Relaxed structures: Cd2Zn2SeTe3

In Cd2Zn2SeTe3, every Zn atom was replaced by Mg or Hg. Each began in the structure of Cd2Zn2SeTe3, and the atoms and the lattice relaxed within its symmetry.

Cd2Zn2SeTe3 (R3m), relaxed in r2SCAN (our DFT code):
{"group": "R3m", "cell": {"a": 4.4, "c": 43.307}, "sites": [["Cd", "3a", 0, 0, 0.4994], ["Cd", "3a", 0, 0, 0.7519], ["Se", "3a", 0, 0, 0.813], ["Te", "3a", 0, 0, 0.0593], ["Te", "3a", 0, 0, 0.3122], ["Te", "3a", 0, 0, 0.5649], ["Zn", "3a", 0, 0, 0.2511], ["Zn", "3a", 0, 0, 0.9983]]}

Cd2Zn2SeTe3 (R3m), relaxed in PBEsol (our DFT code):
{"group": "R3m", "cell": {"a": 4.364, "c": 42.905}, "sites": [["Cd", "3a", 0, 0, 0.2481], ["Cd", "3a", 0, 0, 0.5007], ["Se", "3a", 0, 0, 0.187], ["Te", "3a", 0, 0, 0.4352], ["Te", "3a", 0, 0, 0.6877], ["Te", "3a", 0, 0, 0.9406], ["Zn", "3a", 0, 0, 0.0017], ["Zn", "3a", 0, 0, 0.749]]}

Cd2Zn2SeTe3 (R3m), relaxed in LDA (SIESTA):
{"group": "R3m", "cell": {"a": 4.343, "c": 42.643}, "sites": [["Cd", "3a", 0, 0, 0.2478], ["Cd", "3a", 0, 0, 0.501], ["Se", "3a", 0, 0, 0.1868], ["Te", "3a", 0, 0, 0.4356], ["Te", "3a", 0, 0, 0.6878], ["Te", "3a", 0, 0, 0.9402], ["Zn", "3a", 0, 0, 0.0015], ["Zn", "3a", 0, 0, 0.7494]]}

Cd2Mg2SeTe3 (R3m), relaxed in r2SCAN (our DFT code):
{"group": "R3m", "cell": {"a": 4.531, "c": 44.354}, "sites": [["Cd", "3a", 0, 0, 0.2466], ["Cd", "3a", 0, 0, 0.503], ["Mg", "3a", 0, 0, 0.7509], ["Mg", "3a", 0, 0, 0.9995], ["Se", "3a", 0, 0, 0.1868], ["Te", "3a", 0, 0, 0.4389], ["Te", "3a", 0, 0, 0.6878], ["Te", "3a", 0, 0, 0.9365]]}

Cd2Mg2SeTe3 (R3m), relaxed in PBEsol (our DFT code):
{"group": "R3m", "cell": {"a": 4.497, "c": 44.089}, "sites": [["Cd", "3a", 0, 0, 0.4968], ["Cd", "3a", 0, 0, 0.7535], ["Mg", "3a", 0, 0, 0.0008], ["Mg", "3a", 0, 0, 0.249], ["Se", "3a", 0, 0, 0.8132], ["Te", "3a", 0, 0, 0.0639], ["Te", "3a", 0, 0, 0.3122], ["Te", "3a", 0, 0, 0.5606]]}

Cd2Hg2SeTe3 (R3m), relaxed in r2SCAN (our DFT code):
{"group": "R3m", "cell": {"a": 4.574, "c": 44.673}, "sites": [["Cd", "3a", 0, 0, 0.496], ["Cd", "3a", 0, 0, 0.7536], ["Hg", "3a", 0, 0, 0.0014], ["Hg", "3a", 0, 0, 0.2489], ["Se", "3a", 0, 0, 0.8132], ["Te", "3a", 0, 0, 0.0649], ["Te", "3a", 0, 0, 0.3122], ["Te", "3a", 0, 0, 0.5597]]}

Cd2Hg2SeTe3 (R3m), relaxed in PBEsol (our DFT code):
{"group": "R3m", "cell": {"a": 4.533, "c": 44.221}, "sites": [["Cd", "3a", 0, 0, 0.2464], ["Cd", "3a", 0, 0, 0.504], ["Hg", "3a", 0, 0, 0.7511], ["Hg", "3a", 0, 0, 0.9986], ["Se", "3a", 0, 0, 0.1867], ["Te", "3a", 0, 0, 0.4402], ["Te", "3a", 0, 0, 0.6878], ["Te", "3a", 0, 0, 0.9351]]}

Cd2Hg2SeTe3 (R3m), relaxed in LDA (SIESTA):
{"group": "R3m", "cell": {"a": 4.498, "c": 43.826}, "sites": [["Cd", "3a", 0, 0, 0.4957], ["Cd", "3a", 0, 0, 0.7539], ["Hg", "3a", 0, 0, 0.0016], ["Hg", "3a", 0, 0, 0.2484], ["Se", "3a", 0, 0, 0.8136], ["Te", "3a", 0, 0, 0.0651], ["Te", "3a", 0, 0, 0.3121], ["Te", "3a", 0, 0, 0.5596]]}
